Relaxed structures from a DFT study of Ge on Te's site in ZnTe (F-43m)

They can include metastable forms and reference structures, such as a clean host or a free molecule. Learned potentials proposed many of the starting structures, and made any amorphous part.

A periodic cell (GeTe63Zn64), relaxed in r2SCAN+rVV10:
128
Lattice="-12.1628 0 12.1628 0 12.1628 12.1628 -12.1628 12.1628 0" pbc="T T T"
Zn -12.169 9.139 3.043
Zn -6.092 9.122 3.045
Zn -15.158 12.166 3.006
Te -13.532 13.707 4.412
Te -4.545 4.539 4.547
Te -7.594 7.577 4.57
Te -10.618 10.616 4.568
Zn -12.14 12.161 6.043
Zn -15.144 15.186 6.018
Zn -6.084 0.009 6.083
Zn -6.073 6.06 6.086
Zn -15.205 9.134 6.08
Zn -9.116 9.109 6.086
Zn -3.043 9.122 6.079
Zn -6.083 12.166 6.083
Te -7.614 4.545 7.613
Te -10.65 7.599 7.608
Te -4.562 7.591 7.601
Te -7.601 10.637 7.605
Te -13.685 10.671 7.585
Te -16.727 13.698 7.605
Te -10.638 13.68 7.592
Te -13.672 16.702 7.585
Zn -15.21 6.09 9.12
Zn -9.129 6.085 9.126
Zn -3.052 6.059 9.111
Zn -18.253 9.139 9.126
Zn -12.167 9.147 9.108
Zn -6.084 9.122 9.123
Zn -0.014 9.111 9.119
Zn -15.213 12.168 9.127
Zn -9.122 12.166 9.118
Zn -12.152 15.194 9.121
Zn -9.12 18.244 9.123
Zn -21.318 12.175 9.174
Zn -18.319 15.189 9.188
Te -10.682 4.583 10.644
Te -13.714 7.649 10.626
Te -7.607 7.596 10.646
Te -10.642 10.646 10.643
Te -4.564 10.635 10.639
Te -13.686 13.682 10.644
Te -7.6 13.683 10.64
Te -10.645 16.72 10.642
Te -13.695 19.735 10.632
Te -16.763 10.682 10.655
Te -16.742 16.704 10.653
Te -19.933 13.727 10.8
Zn -12.197 6.132 12.132
Zn -18.243 6.083 12.158
Zn -6.097 6.081 12.169
Zn -21.285 9.141 12.164
Zn -9.128 9.125 12.166
Zn -3.043 9.112 12.153
Zn -15.233 9.157 12.164
Zn -24.227 12.248 12.248
Zn -18.312 12.18 12.196
Zn -12.165 12.166 12.164
Zn -6.078 12.164 12.157
Zn -15.211 15.196 12.177
Zn -9.121 15.204 12.16
Zn -12.16 18.248 12.17
Zn -9.416 3.131 12.422
Te -13.667 4.561 13.647
Te -13.676 22.787 13.648
Te -16.723 7.6 13.683
Te -10.644 7.6 13.682
Te -19.79 10.639 13.724
Te -13.687 10.646 13.686
Te -7.602 10.645 13.68
Ge -22.8 13.498 13.67
Te -16.739 13.683 13.692
Te -10.643 13.682 13.684
Te -4.553 13.679 13.677
Te -19.783 16.731 13.714
Te -13.687 16.721 13.684
Te -7.6 16.723 13.683
Te -16.73 19.76 13.687
Te -10.644 19.771 13.684
Zn -11.927 3.125 14.995
Zn -21.413 12.258 15.14
Zn -15.195 6.078 15.197
Zn -9.089 6.134 15.225
Zn -12.161 9.126 15.199
Zn -6.063 9.15 15.203
Zn -15.212 12.169 15.205
Zn -9.124 12.162 15.203
Zn -18.269 15.193 15.232
Zn -12.168 15.204 15.206
Zn -6.082 15.196 15.19
Zn -15.208 18.243 15.208
Zn -9.129 18.248 15.2
Te -13.68 7.594 16.719
Te -16.723 10.637 16.725
Te -10.648 10.646 16.725
Te -19.771 13.647 16.725
Te -13.688 13.684 16.727
Te -7.604 13.684 16.725
Te -22.76 16.738 16.719
Te -16.73 16.726 16.726
Te -10.645 16.723 16.727
Te -19.744 19.812 16.746
Te -13.69 19.768 16.728
Te -16.7 22.839 16.72
Zn -12.16 6.084 18.234
Zn -21.253 15.189 18.235
Zn -15.212 15.207 18.246
Zn -9.139 15.197 18.248
Zn -12.172 18.246 18.246
Zn -18.243 18.255 18.248
Zn -9.125 9.152 18.264
Zn -12.169 12.169 18.251
Te -13.688 10.636 19.761
Te -16.725 13.679 19.765
Te -10.653 13.684 19.777
Te -19.761 16.727 19.766
Te -13.69 16.728 19.767
Te -22.803 19.759 19.76
Te -16.728 19.78 19.767
Te -19.774 22.84 19.791
Zn -15.205 12.167 21.283
Zn -18.242 15.206 21.281
Zn -12.196 15.195 21.301
Te -13.681 13.646 22.808
Te -16.722 16.724 22.805
Te -19.763 19.769 22.805
Te -22.84 22.781 22.806
Zn -15.191 15.184 24.297

A periodic cell (GeTe63Zn64, charge +2), relaxed in r2SCAN+rVV10:
128
Lattice="-12.1628 0 12.1628 0 12.1628 12.1628 -12.1628 12.1628 0" pbc="T T T"
Zn -6.098 6.1 0.009
Zn -9.126 6.086 3.04
Zn -3.036 6.065 3.046
Zn -12.148 9.169 3.021
Zn -6.098 9.143 3.051
Zn -12.188 15.171 3.086
Te -10.614 10.693 4.528
Te -4.561 4.546 4.553
Te -7.603 7.602 4.561
Te -13.676 13.628 4.559
Zn -3.045 3.063 6.083
Zn -12.155 6.098 6.067
Zn -6.08 6.089 6.074
Zn -15.2 9.129 6.081
Zn -9.113 9.139 6.069
Zn -3.039 9.098 6.067
Zn -12.137 12.141 6.107
Zn -6.049 12.133 6.112
Zn -9.091 15.201 6.128
Zn -12.17 18.232 6.08
Te -7.605 4.55 7.597
Te -10.636 7.6 7.604
Te -4.562 7.59 7.601
Te -13.68 10.635 7.612
Te -7.603 10.631 7.609
Te -16.725 13.666 7.603
Te -10.64 13.683 7.609
Te -13.678 16.711 7.603
Zn -6.08 3.067 9.116
Zn -15.201 6.087 9.124
Zn -9.111 6.073 9.117
Zn -3.042 6.088 9.117
Zn -18.246 9.128 9.128
Zn -12.156 9.117 9.132
Zn -6.086 9.107 9.121
Zn -0.022 9.139 9.126
Zn -3.075 12.132 9.082
Zn -15.195 12.165 9.136
Zn -9.121 12.162 9.131
Zn -12.157 15.203 9.137
Zn -6.086 15.203 9.131
Zn -9.126 18.266 9.147
Te -10.643 10.636 10.646
Te -4.573 10.633 10.642
Te -13.68 13.68 10.648
Te -7.606 13.683 10.645
Te -16.72 16.711 10.648
Te -10.642 16.729 10.646
Te -13.684 19.76 10.643
Te -10.645 4.503 10.665
Te -13.675 7.59 10.652
Te -7.611 7.58 10.654
Te -16.721 10.638 10.651
Te -19.774 13.648 10.65
Zn -6.077 6.074 12.149
Zn -3.032 9.139 12.143
Zn -3.076 15.196 12.14
Zn -12.162 0.238 12.179
Zn -12.143 6.078 12.158
Zn -15.195 9.118 12.169
Zn -9.123 9.129 12.166
Zn -21.31 9.172 12.184
Zn -18.235 12.148 12.186
Zn -12.158 12.164 12.168
Zn -6.096 12.163 12.158
Zn -21.294 15.138 12.174
Zn -15.191 15.201 12.171
Zn -9.126 15.208 12.165
Zn -12.159 18.25 12.169
Ge -22.764 13.562 13.639
Te -13.649 22.859 13.647
Te -13.643 4.493 13.66
Te -16.724 7.601 13.692
Te -10.641 7.595 13.682
Te -13.681 10.635 13.683
Te -7.603 10.636 13.686
Te -19.822 10.711 13.722
Te -16.721 13.68 13.686
Te -10.642 13.683 13.684
Te -4.568 13.68 13.681
Te -19.787 16.669 13.694
Te -13.682 16.727 13.686
Te -7.604 16.729 13.683
Te -16.721 19.763 13.681
Te -10.643 19.771 13.686
Zn -9.117 6.09 15.19
Zn -12.158 9.129 15.199
Zn -6.088 9.123 15.198
Zn -3.062 12.143 15.174
Zn -15.195 12.162 15.203
Zn -9.127 12.164 15.199
Zn -21.32 12.405 15.212
Zn -18.21 15.205 15.221
Zn -12.162 15.207 15.201
Zn -6.097 15.201 15.195
Zn -15.182 18.262 15.201
Te -13.667 7.575 16.709
Te -16.717 10.63 16.723
Te -10.641 10.635 16.723
Te -13.682 13.681 16.72
Te -7.605 13.681 16.721
Te -22.771 16.666 16.699
Te -16.707 16.741 16.729
Te -10.644 16.727 16.724
Te -19.768 19.758 16.721
Te -13.665 19.797 16.711
Te -16.726 22.801 16.723
Te -19.708 13.698 16.783
Zn -9.128 9.122 18.238
Zn -12.166 12.163 18.229
Zn -6.095 12.166 18.232
Zn -15.196 15.203 18.239
Zn -9.131 15.201 18.232
Zn -18.239 18.255 18.248
Te -13.688 10.628 19.747
Te -16.725 13.69 19.764
Te -10.646 13.677 19.761
Te -19.757 16.748 19.789
Te -13.684 16.739 19.753
Te -22.811 19.763 19.768
Te -16.721 19.772 19.77
Te -19.767 22.8 19.764
Zn -9.145 12.144 21.27
Zn -12.178 15.203 21.253
Te -13.743 13.693 22.744
Te -16.739 16.743 22.808
Te -19.782 19.802 22.83
Te -22.849 22.865 22.849

A periodic cell (GeTe63Zn64, charge -1, net moment 1 μB), relaxed in r2SCAN+rVV10:
128
Lattice="-12.1628 0 12.1628 0 12.1628 12.1628 -12.1628 12.1628 0" pbc="T T T"
Zn -12.173 9.149 3.044
Zn -15.16 12.156 3.034
Te -13.599 13.709 4.478
Te -4.553 4.547 4.562
Te -7.599 7.588 4.564
Te -10.626 10.635 4.559
Zn -12.161 12.159 6.044
Zn -15.163 15.174 6.042
Zn -6.081 6.068 6.081
Zn -15.204 9.124 6.082
Zn -9.134 9.123 6.072
Zn -18.24 12.159 6.083
Te -7.6 4.548 7.609
Te -10.643 7.595 7.605
Te -4.561 7.593 7.601
Te -7.603 10.637 7.602
Te -13.684 10.651 7.594
Te -16.724 13.686 7.602
Te -10.644 13.681 7.59
Te -13.682 16.712 7.595
Zn -9.132 6.07 9.127
Zn -18.243 9.124 9.122
Zn -12.168 9.127 9.112
Zn -6.084 9.121 9.124
Zn -15.209 12.159 9.119
Zn -9.127 12.168 9.112
Zn -12.157 15.197 9.114
Zn -15.206 18.233 9.121
Zn -12.155 21.284 9.128
Zn -12.182 3.03 9.15
Zn -21.286 12.158 9.162
Zn -18.285 15.174 9.163
Te -10.649 4.559 10.649
Te -13.693 7.614 10.634
Te -7.605 7.592 10.645
Te -10.642 10.64 10.642
Te -4.562 10.636 10.643
Te -16.735 10.652 10.644
Te -13.687 13.681 10.639
Te -7.601 13.679 10.643
Te -16.731 16.711 10.644
Te -10.646 16.72 10.641
Te -13.686 19.75 10.639
Te -19.848 13.71 10.727
Zn -15.172 3.029 12.145
Zn -12.181 6.079 12.146
Zn -18.24 6.081 12.157
Zn -21.278 9.149 12.157
Zn -15.215 9.128 12.158
Zn -9.127 9.116 12.167
Zn -18.288 12.157 12.171
Zn -12.167 12.163 12.159
Zn -6.069 12.169 12.167
Zn -15.212 15.196 12.168
Zn -9.121 15.206 12.159
Zn -18.255 18.232 12.172
Zn -12.155 18.254 12.17
Zn -15.195 21.287 12.172
Zn -24.184 12.271 12.278
Zn -21.499 15.183 12.361
Te -13.67 4.553 13.679
Te -16.721 7.596 13.683
Te -10.643 7.588 13.683
Te -19.779 10.642 13.711
Te -13.684 10.64 13.683
Te -7.601 10.641 13.682
Ge -22.804 13.577 13.683
Te -16.736 13.68 13.681
Te -10.643 13.68 13.683
Te -4.547 13.68 13.686
Te -19.776 16.716 13.688
Te -13.685 16.72 13.679
Te -7.599 16.72 13.685
Te -16.727 19.758 13.683
Te -10.642 19.773 13.684
Te -13.671 22.803 13.654
Zn -24.115 15.179 15.005
Zn -21.422 12.274 15.092
Zn -15.196 6.067 15.193
Zn -18.257 9.125 15.191
Zn -12.158 9.116 15.198
Zn -15.214 12.169 15.198
Zn -9.119 12.162 15.206
Zn -18.274 15.191 15.22
Zn -12.166 15.206 15.204
Zn -6.073 15.197 15.197
Zn -21.271 18.241 15.216
Zn -15.206 18.242 15.206
Zn -9.129 18.251 15.197
Zn -18.236 21.29 15.206
Te -13.68 7.592 16.72
Te -16.723 10.637 16.721
Te -10.643 10.641 16.724
Te -19.776 13.646 16.714
Te -13.683 13.679 16.724
Te -7.598 13.681 16.727
Te -22.798 16.721 16.717
Te -16.727 16.718 16.721
Te -10.64 16.72 16.726
Te -19.757 19.776 16.731
Te -13.687 19.763 16.725
Te -16.713 22.814 16.722
Zn -15.202 9.121 18.24
Zn -18.252 12.176 18.236
Zn -21.266 15.192 18.217
Zn -15.209 15.205 18.245
Zn -24.317 18.233 18.235
Zn -18.244 18.241 18.243
Zn -12.169 18.245 18.246
Zn -12.158 12.169 18.256
Zn -9.128 15.197 18.252
Zn -21.282 21.29 18.251
Te -13.683 10.636 19.763
Te -16.724 13.677 19.765
Te -10.639 13.68 19.778
Te -19.765 16.719 19.764
Te -13.683 16.719 19.766
Te -22.805 19.757 19.761
Te -16.725 19.763 19.764
Te -19.763 22.813 19.773
Zn -15.195 12.176 21.293
Zn -18.242 15.205 21.281
Zn -21.281 18.243 21.283
Zn -15.206 18.244 21.283
Te -13.668 13.643 22.817
Te -16.72 16.718 22.807
Te -19.761 19.763 22.803
Te -22.823 22.795 22.806

A periodic cell (GeTe63Zn64, charge +1, net moment 1 μB), relaxed in r2SCAN+rVV10:
128
Lattice="-12.1628 0 12.1628 0 12.1628 12.1628 -12.1628 12.1628 0" pbc="T T T"
Zn -6.088 6.086 0.002
Zn -3.043 6.079 3.043
Zn -12.16 9.125 3.039
Zn -6.092 9.131 3.043
Te -13.648 13.65 4.523
Te -4.56 4.552 4.555
Te -7.599 7.595 4.56
Te -10.631 10.65 4.55
Zn -3.023 3.055 6.06
Zn -6.08 6.083 6.079
Zn -0.008 6.081 6.082
Zn -15.204 9.123 6.082
Zn -9.105 9.123 6.08
Zn -3.043 9.114 6.078
Zn -12.149 12.145 6.093
Zn -6.063 12.143 6.103
Zn -9.109 15.202 6.1
Te -7.605 4.553 7.601
Te -10.643 7.604 7.595
Te -4.562 7.595 7.601
Te -13.683 10.638 7.605
Te -7.601 10.634 7.61
Te -16.704 13.67 7.58
Te -10.64 13.68 7.604
Te -13.68 16.716 7.6
Zn -6.061 3.045 9.095
Zn -15.208 6.082 9.124
Zn -9.125 6.091 9.106
Zn -3.047 6.082 9.119
Zn -18.246 9.122 9.124
Zn -12.159 9.126 9.126
Zn -6.086 9.11 9.126
Zn -0.011 9.126 9.121
Zn -3.063 12.142 9.101
Zn -15.195 12.162 9.131
Zn -9.12 12.165 9.126
Zn -12.156 15.203 9.126
Zn -6.083 15.202 9.125
Zn -9.124 18.247 9.129
Te -10.704 4.559 10.632
Te -13.685 7.605 10.641
Te -16.723 10.641 10.644
Te -10.643 10.642 10.643
Te -4.57 10.634 10.641
Te -19.755 13.625 10.63
Te -13.68 13.682 10.644
Te -7.603 13.683 10.642
Te -16.728 16.711 10.646
Te -10.641 16.722 10.643
Te -13.683 19.756 10.639
Te -7.612 7.585 10.652
Zn -8.85 3.314 11.886
Zn -3.04 9.124 12.142
Zn -12.139 0.132 12.17
Zn -12.19 6.111 12.194
Zn -6.069 6.091 12.162
Zn -21.289 9.143 12.166
Zn -15.203 9.125 12.167
Zn -9.122 9.135 12.163
Zn -18.225 12.136 12.207
Zn -12.159 12.167 12.166
Zn -6.088 12.166 12.158
Zn -15.19 15.205 12.166
Zn -9.122 15.205 12.161
Zn -3.054 15.2 12.151
Zn -12.158 18.248 12.163
Te -13.672 4.532 13.679
Te -16.725 7.599 13.683
Te -10.642 7.609 13.683
Te -13.68 10.641 13.681
Te -7.602 10.642 13.683
Te -19.794 10.669 13.711
Te -16.713 13.681 13.685
Te -10.641 13.684 13.683
Te -4.562 13.679 13.679
Te -19.754 16.717 13.745
Te -13.681 16.726 13.684
Te -7.601 16.723 13.682
Te -16.717 19.768 13.684
Te -10.64 19.767 13.682
Te -13.662 22.817 13.664
Ge -23.047 13.378 13.917
Zn -9.151 6.111 15.228
Zn -12.166 9.131 15.206
Zn -6.087 9.128 15.199
Zn -3.052 12.141 15.181
Zn -15.197 12.159 15.208
Zn -9.125 12.165 15.199
Zn -21.315 12.295 15.196
Zn -24.271 15.185 15.159
Zn -18.209 15.164 15.244
Zn -12.162 15.205 15.201
Zn -6.085 15.202 15.194
Zn -15.196 18.244 15.203
Zn -9.123 18.246 15.199
Te -13.679 7.591 16.718
Te -16.721 10.635 16.723
Te -10.64 10.642 16.721
Te -13.683 13.686 16.721
Te -7.603 13.683 16.72
Te -22.797 16.699 16.718
Te -16.717 16.731 16.729
Te -10.643 16.726 16.722
Te -19.761 19.767 16.727
Te -13.682 19.77 16.722
Te -16.725 22.801 16.722
Te -19.741 13.673 16.761
Zn -9.128 9.125 18.24
Zn -12.172 12.16 18.232
Zn -6.092 12.163 18.231
Zn -15.203 15.201 18.243
Zn -9.125 15.207 18.23
Zn -12.162 18.246 18.236
Zn -18.244 18.248 18.253
Te -13.685 10.636 19.756
Te -16.725 13.684 19.765
Te -10.645 13.681 19.752
Te -19.762 16.728 19.773
Te -13.686 16.731 19.758
Te -22.805 19.761 19.764
Te -16.723 19.766 19.767
Te -19.764 22.802 19.761
Zn -9.166 12.135 21.258
Zn -12.2 15.166 21.251
Te -13.721 13.673 22.775
Te -16.729 16.728 22.806
Te -19.769 19.773 22.811
Te -22.831 22.823 22.822

A periodic cell (GeTe63Zn64), relaxed in r2SCAN+rVV10:
128
Lattice="-12.1628 0 12.1628 0 12.1628 12.1628 -12.1628 12.1628 0" pbc="T T T"
Zn -6.077 3.045 3.036
Zn -9.121 6.089 3.036
Zn -12.162 9.139 3.042
Zn -6.082 9.121 3.038
Zn -15.181 12.169 3.038
Te -10.623 10.655 4.542
Te -13.632 13.707 4.51
Te -4.562 4.562 4.565
Te -7.599 7.599 4.565
Zn -6.088 6.078 6.087
Zn 0 6.085 6.087
Zn -15.201 9.125 6.082
Zn -9.126 9.129 6.074
Zn -3.042 9.119 6.083
Zn -12.158 12.17 6.058
Zn -6.077 12.158 6.09
Zn -15.179 15.199 6.056
Te -7.614 4.546 7.614
Te -10.646 7.595 7.608
Te -4.564 7.595 7.605
Te -13.677 10.649 7.593
Te -7.6 10.632 7.608
Te -16.717 13.676 7.597
Te -10.644 13.681 7.601
Te -13.687 16.724 7.606
Zn -9.133 6.081 9.123
Zn -12.165 9.132 9.12
Zn -6.086 9.114 9.131
Zn -0.002 9.116 9.118
Zn -15.195 12.16 9.125
Zn -9.121 12.169 9.118
Zn -3.047 12.16 9.123
Zn -18.241 15.197 9.117
Zn -12.155 15.207 9.12
Zn -15.21 18.242 9.129
Te -10.707 4.552 10.644
Te -13.68 7.602 10.634
Te -16.726 10.644 10.637
Te -10.643 10.645 10.642
Te -4.564 10.632 10.645
Te -13.678 13.682 10.642
Te -7.6 13.681 10.643
Te -10.64 16.725 10.645
Te -13.686 19.76 10.642
Te -7.616 7.583 10.657
Te -19.77 13.62 10.651
Te -16.736 16.707 10.656
Zn -8.876 3.297 11.919
Zn -15.185 3.038 12.156
Zn -18.24 6.083 12.161
Zn -12.204 6.098 12.202
Zn -21.281 9.138 12.156
Zn -15.207 9.12 12.161
Zn -9.124 9.133 12.167
Zn -18.23 12.124 12.21
Zn -12.163 12.163 12.167
Zn -6.074 12.171 12.165
Zn -24.199 12.27 12.207
Zn -15.193 15.203 12.169
Zn -9.12 15.206 12.16
Zn -18.244 18.244 12.175
Zn -12.154 18.255 12.167
Zn -15.192 21.294 12.17
Te -13.691 4.558 13.697
Te -16.722 7.601 13.683
Te -10.635 7.596 13.677
Te -19.768 10.631 13.701
Te -13.685 10.635 13.686
Te -7.598 10.646 13.684
Te -16.718 13.68 13.683
Te -10.641 13.682 13.684
Te -4.557 13.683 13.687
Te -13.677 16.725 13.684
Te -7.602 16.724 13.681
Te -16.726 19.757 13.691
Te -10.639 19.769 13.685
Te -13.657 22.825 13.665
Te -19.762 16.712 13.753
Ge -23.023 13.448 13.907
Zn -21.33 12.27 15.094
Zn -24.171 15.195 15.051
Zn -15.206 6.084 15.201
Zn -9.16 6.098 15.247
Zn -12.164 9.116 15.205
Zn -6.081 9.131 15.207
Zn -15.205 12.155 15.21
Zn -9.125 12.161 15.206
Zn -12.166 15.201 15.206
Zn -15.199 18.239 15.209
Zn -18.229 15.149 15.253
Te -13.685 7.596 16.726
Te -16.726 10.634 16.728
Te -10.645 10.635 16.727
Te -19.768 13.649 16.736
Te -13.687 13.676 16.728
Te -7.601 13.682 16.72
Te -22.817 16.725 16.736
Te -16.725 16.723 16.727
Te -10.643 16.724 16.72
Te -19.754 19.764 16.724
Te -13.679 19.764 16.723
Te -16.714 22.81 16.721
Zn -12.171 12.154 18.245
Zn -6.083 12.162 18.237
Zn -21.277 15.203 18.229
Zn -9.127 15.202 18.237
Zn -12.165 18.241 18.244
Zn -21.283 21.283 18.247
Zn -15.207 15.2 18.25
Zn -18.245 18.242 18.254
Te -13.688 10.634 19.768
Te -16.724 13.677 19.767
Te -10.642 13.677 19.76
Te -19.766 16.718 19.766
Te -13.682 16.723 19.77
Te -22.803 19.762 19.764
Te -16.721 19.765 19.765
Te -19.759 22.807 19.768
Zn -9.167 12.125 21.272
Zn -18.243 15.204 21.283
Zn -12.206 15.15 21.275
Zn -21.283 18.244 21.283
Zn -15.21 18.242 21.29
Zn -18.247 21.279 21.289
Te -13.688 13.647 22.812
Te -16.725 16.716 22.807
Te -19.767 19.757 22.808
Te -22.825 22.789 22.802

A periodic cell (GeTe63Zn64), relaxed in r2SCAN+rVV10:
128
Lattice="-12.1628 0 12.1628 0 12.1628 12.1628 -12.1628 12.1628 0" pbc="T T T"
Zn -6.076 3.04 3.034
Zn -9.124 6.087 3.036
Zn -3.047 6.084 3.041
Zn -12.162 9.146 3.04
Zn -6.079 9.112 3.045
Zn -15.162 12.179 3.027
Te -10.616 10.659 4.537
Te -13.602 13.726 4.478
Te -4.564 4.556 4.567
Te -7.599 7.588 4.571
Zn -3.005 3.037 6.043
Zn -12.154 12.178 6.037
Zn -6.09 6.068 6.096
Zn -0.007 6.091 6.092
Zn -15.201 9.131 6.077
Zn -9.12 9.132 6.069
Zn -3.043 9.118 6.081
Zn -6.077 12.157 6.093
Te -7.62 4.54 7.622
Te -10.643 7.601 7.601
Te -4.567 7.593 7.607
Te -7.603 10.633 7.611
Te -13.672 10.66 7.579
Te -16.719 13.688 7.597
Te -10.64 13.683 7.592
Te -13.689 16.718 7.605
Zn -9.139 6.075 9.126
Zn -3.056 6.071 9.127
Zn -18.245 9.121 9.123
Zn -12.164 9.14 9.111
Zn -6.089 9.111 9.131
Zn -0.008 9.111 9.118
Zn -15.196 12.162 9.116
Zn -9.125 12.17 9.116
Zn -3.05 12.159 9.119
Zn -18.265 15.189 9.14
Zn -12.156 15.202 9.116
Te -13.689 7.62 10.626
Te -16.721 10.646 10.638
Te -10.642 10.643 10.643
Te -4.57 10.635 10.644
Te -13.684 13.682 10.642
Te -7.602 13.682 10.64
Te -10.644 16.722 10.641
Te -13.692 19.75 10.642
Te -10.723 4.548 10.652
Te -7.617 7.58 10.658
Te -19.809 13.618 10.688
Te -16.746 16.705 10.66
Zn -8.978 3.239 12.012
Zn -15.182 3.041 12.153
Zn -18.242 6.082 12.159
Zn -12.216 6.116 12.192
Zn -21.281 9.135 12.16
Zn -15.208 9.125 12.165
Zn -9.128 9.128 12.168
Zn -3.028 9.134 12.159
Zn -18.231 12.12 12.21
Zn -12.164 12.165 12.164
Zn -6.076 12.173 12.164
Zn -24.194 12.276 12.207
Zn -15.199 15.198 12.169
Zn -9.121 15.206 12.159
Zn -18.255 18.238 12.179
Zn -12.156 18.251 12.166
Te -13.693 4.573 13.694
Te -16.722 7.6 13.682
Te -10.646 7.604 13.687
Te -19.762 10.624 13.709
Te -13.682 10.641 13.683
Te -7.601 10.643 13.68
Te -16.72 13.678 13.69
Te -10.643 13.682 13.684
Te -4.551 13.684 13.681
Te -13.684 16.722 13.682
Te -7.6 16.722 13.684
Te -16.723 19.764 13.684
Te -10.643 19.77 13.684
Te -13.654 22.826 13.655
Te -19.779 16.705 13.764
Ge -22.98 13.481 13.865
Zn -11.962 3.073 15.015
Zn -21.333 12.27 15.085
Zn -12.167 9.124 15.208
Zn -6.069 9.143 15.202
Zn -15.203 12.155 15.211
Zn -9.124 12.163 15.202
Zn -12.165 15.203 15.204
Zn -15.2 18.243 15.205
Zn -9.155 6.116 15.255
Zn -18.23 15.15 15.258
Te -13.685 7.598 16.724
Te -16.725 10.636 16.728
Te -10.642 10.642 16.723
Te -19.766 13.645 16.739
Te -13.683 13.682 16.724
Te -7.601 13.683 16.723
Te -22.812 16.742 16.746
Te -16.721 16.725 16.726
Te -10.643 16.723 16.725
Te -19.747 19.784 16.727
Te -13.681 19.77 16.72
Te -16.7 22.825 16.712
Zn -9.126 9.125 18.246
Zn -12.175 12.152 18.244
Zn -6.076 12.165 18.233
Zn -21.273 15.203 18.227
Zn -15.208 15.199 18.246
Zn -9.132 15.197 18.238
Zn -12.166 18.247 18.24
Zn -18.245 18.246 18.251
Te -13.69 10.634 19.765
Te -16.725 13.681 19.766
Te -10.648 13.677 19.762
Te -19.763 16.723 19.763
Te -13.685 16.726 19.76
Te -22.803 19.764 19.766
Te -16.721 19.77 19.761
Te -19.758 22.808 19.759
Zn -9.17 12.118 21.271
Zn -18.243 15.207 21.284
Zn -12.216 15.153 21.27
Zn -21.282 18.244 21.283
Zn -15.21 18.245 21.284
Te -13.694 13.646 22.808
Te -16.719 16.723 22.806
Te -19.762 19.765 22.804
Te -22.83 22.782 22.802

A periodic cell (GeTe26Zn27), relaxed in r2SCAN+rVV10:
54
Lattice="9.1221 0 -9.1221 0 9.1221 -9.1221 9.1221 9.1221 0" pbc="T T T"
Te 12.961 12.96 -16.684
Te 17.107 17.099 -16.715
Ge 10.961 10.939 -16.253
Zn 9.151 6.133 -15.213
Zn 15.006 12.017 -15.243
Zn 9.212 12.21 -15.181
Te 16.59 13.674 -13.9
Te 13.691 16.583 -13.927
Te 10.685 7.624 -13.661
Te 7.613 10.698 -13.65
Te 13.704 10.555 -13.503
Te 10.561 13.724 -13.481
Zn 15.167 15.179 -12.257
Zn 9.117 9.13 -12.165
Zn 12.154 12.153 -12.091
Zn 15.27 9.101 -12.035
Zn 9.085 15.289 -12.011
Te 10.501 4.521 -10.788
Te 4.516 10.495 -10.796
Te 7.563 7.56 -10.722
Te 13.673 7.572 -10.558
Te 10.618 10.618 -10.591
Te 16.827 10.672 -10.615
Te 13.706 13.689 -10.638
Te 10.706 16.825 -10.623
Te 7.569 13.679 -10.535
Zn 9.059 6.051 -9.169
Zn 6.05 9.072 -9.177
Zn 6.137 3.071 -9.133
Zn 3.074 6.121 -9.138
Zn 12.154 9.139 -9.054
Zn 0.633 9.749 -9.118
Zn 9.136 12.153 -9.043
Te 7.619 4.56 -7.56
Te 10.601 7.537 -7.643
Te 4.585 7.594 -7.578
Te 7.532 10.598 -7.636
Te 13.717 10.663 -7.611
Te 10.667 13.713 -7.605
Zn 6.147 0.05 -6.097
Zn 11.996 5.885 -6.127
Zn 6.099 6.088 -6.063
Zn 9.084 9.089 -6.126
Zn 3.093 9.171 -6.087
Zn 12.167 12.166 -6.098
Te 4.555 4.561 -4.56
Te 10.618 10.611 -4.641
Te 7.599 7.597 -4.518
Zn 12.185 8.978 -3.268
Zn 8.983 12.173 -3.241
Zn 6.04 3.067 -3.015
Zn 3.045 6.056 -3.027
Zn 2.548 2.554 -0.414
Zn 6.612 6.632 -0.196

A periodic cell (GeTe26Zn27, charge +1, net moment 1 μB), relaxed in r2SCAN+rVV10 with forces of up to 0.17 eV/Å left:
54
Lattice="9.1221 0 -9.1221 0 9.1221 -9.1221 9.1221 9.1221 0" pbc="T T T"
Ge 10.697 10.498 -16.808
Te 16.748 16.736 -16.777
Te 13.686 13.661 -16.742
Zn 12.112 9.285 -15.22
Zn 9.17 12.181 -15.226
Te 10.66 7.61 -13.719
Te 7.64 10.598 -13.74
Te 13.722 10.634 -13.676
Te 10.689 13.651 -13.71
Te 16.733 13.694 -13.717
Te 13.695 16.727 -13.7
Zn 9.145 9.11 -12.171
Zn 12.203 12.154 -12.157
Zn 15.215 15.21 -12.186
Te 10.633 4.533 -10.667
Te 7.592 7.606 -10.659
Te 13.685 7.572 -10.669
Te 10.655 10.628 -10.663
Te 16.715 10.622 -10.693
Te 7.614 13.65 -10.672
Te 13.691 13.702 -10.652
Te 10.625 16.73 -10.657
Te 4.518 10.634 -10.628
Zn 9.127 6.091 -9.159
Zn 15.2 12.145 -9.171
Zn 9.181 0.155 -9.108
Zn 12.073 3.049 -9.057
Zn 3.04 6.115 -9.139
Zn 6.076 9.134 -9.125
Zn 12.169 9.11 -9.147
Zn 9.141 12.156 -9.135
Te 7.631 4.514 -7.652
Te 4.54 7.628 -7.598
Te 10.65 7.579 -7.628
Te 7.609 10.634 -7.62
Te 13.685 10.626 -7.636
Te 10.646 13.686 -7.628
Zn 0.007 6.107 -6.115
Zn 6.084 6.083 -6.101
Zn 12.188 6.093 -6.105
Zn 9.137 9.12 -6.115
Zn 15.205 9.106 -6.133
Zn 6.097 12.165 -6.094
Zn 12.155 12.152 -6.127
Te 4.563 4.53 -4.599
Te 7.618 7.575 -4.6
Te 10.644 10.633 -4.592
Zn 6.085 3.052 -3.068
Zn 3.058 6.081 -3.077
Zn 9.128 6.081 -3.063
Zn 6.099 9.095 -3.065
Zn 12.15 9.119 -3.063
Zn 9.113 12.159 -3.084
Zn 6.104 6.084 -0.036
